Relaxed structures: Ge2SeTe

One point defect at a time was put into Ge2SeTe: Ge-on-Se antisite; Te vacancy. The perfect cell has 28 atoms. Its lattice was held, and the atoms relaxed.

Ge2SeTe (R3m), relaxed in r2SCAN+rVV10 (VASP):
{"group": "R3m", "cell": {"a": 4.051, "c": 21.077}, "sites": [["Ge", "3a", 0, 0, 0.5013], ["Ge", "3a", 0, 0, 0.9922], ["Se", "3a", 0, 0, 0.2651], ["Te", "3a", 0, 0, 0.7624]]}

Ge2SeTe (R3m), relaxed in rev-vdW-DF2 (VASP):
{"group": "R3m", "cell": {"a": 4.091, "c": 20.907}, "sites": [["Ge", "3a", 0, 0, 0.503], ["Ge", "3a", 0, 0, 0.9929], ["Se", "3a", 0, 0, 0.2634], ["Te", "3a", 0, 0, 0.7617]]}

A neutral Ge-on-Se antisite in Ge2SeTe (R3m), 28-atom cell, relaxed in r2SCAN+rVV10 (VASP):
{"group": "R3", "cell": {"a": 10.718, "c": 21.077}, "sites": [["Ge", "3a", 0, 0, 0.1165], ["Ge", "3a", 0, 0, 0.3589], ["Ge", "3a", 0, 0, 0.8493], ["Ge", "9b", 0.0439, 0.2257, 0.0267], ["Ge", "9b", 0.0462, 0.2389, 0.5174], ["Ge", "9b", 0.143, 0.7166, 0.3587], ["Ge", "9b", 0.1488, 0.7121, 0.8453], ["Se", "9b", 0.0495, 0.2389, 0.7893], ["Se", "9b", 0.141, 0.7125, 0.1234], ["Te", "3a", 0, 0, 0.6203], ["Te", "9b", 0.0447, 0.2375, 0.2877], ["Te", "9b", 0.1405, 0.713, 0.6186]]}

A neutral Ge-on-Se antisite in Ge2SeTe (R3m), 28-atom cell, relaxed in rev-vdW-DF2 (VASP):
{"group": "R3", "cell": {"a": 10.824, "c": 20.907}, "sites": [["Ge", "3a", 0, 0, 0.4214], ["Ge", "3a", 0, 0, 0.6885], ["Ge", "3a", 0, 0, 0.932], ["Ge", "9b", 0.044, 0.2262, 0.5996], ["Ge", "9b", 0.0465, 0.2386, 0.0893], ["Ge", "9b", 0.1434, 0.7163, 0.9318], ["Ge", "9b", 0.1471, 0.7137, 0.4183], ["Se", "9b", 0.0485, 0.2384, 0.3586], ["Se", "9b", 0.1415, 0.7134, 0.6933], ["Te", "3a", 0, 0, 0.1908], ["Te", "9b", 0.0446, 0.2379, 0.8585], ["Te", "9b", 0.1398, 0.7121, 0.1888]]}

A neutral Te vacancy in Ge2SeTe (R3m), 28-atom cell, relaxed in r2SCAN+rVV10 (VASP):
{"group": "R3", "cell": {"a": 10.718, "c": 21.077}, "sites": [["Ge", "3a", 0, 0, 0.5009], ["Ge", "3a", 0, 0, 0.997], ["Ge", "9b", 0.048, 0.2389, 0.6585], ["Ge", "9b", 0.0517, 0.2396, 0.167], ["Ge", "9b", 0.1404, 0.7105, 0.9925], ["Ge", "9b", 0.169, 0.7086, 0.5002], ["Se", "3a", 0, 0, 0.2657], ["Se", "9b", 0.04, 0.2345, 0.9326], ["Se", "9b", 0.1374, 0.7134, 0.2622], ["Te", "9b", 0.0558, 0.2461, 0.4306], ["Te", "9b", 0.1399, 0.7194, 0.7637]]}

A neutral Te vacancy in Ge2SeTe (R3m), 28-atom cell, relaxed in rev-vdW-DF2 (VASP):
{"group": "R3", "cell": {"a": 10.824, "c": 20.907}, "sites": [["Ge", "3a", 0, 0, 0.5029], ["Ge", "3a", 0, 0, 0.9985], ["Ge", "9b", 0.0466, 0.2392, 0.6592], ["Ge", "9b", 0.0523, 0.2395, 0.1689], ["Ge", "9b", 0.1398, 0.7102, 0.9935], ["Ge", "9b", 0.1723, 0.7082, 0.5006], ["Se", "3a", 0, 0, 0.2641], ["Se", "9b", 0.0408, 0.234, 0.9305], ["Se", "9b", 0.1396, 0.7141, 0.2613], ["Te", "9b", 0.0554, 0.2457, 0.4296], ["Te", "9b", 0.1399, 0.719, 0.7629]]}
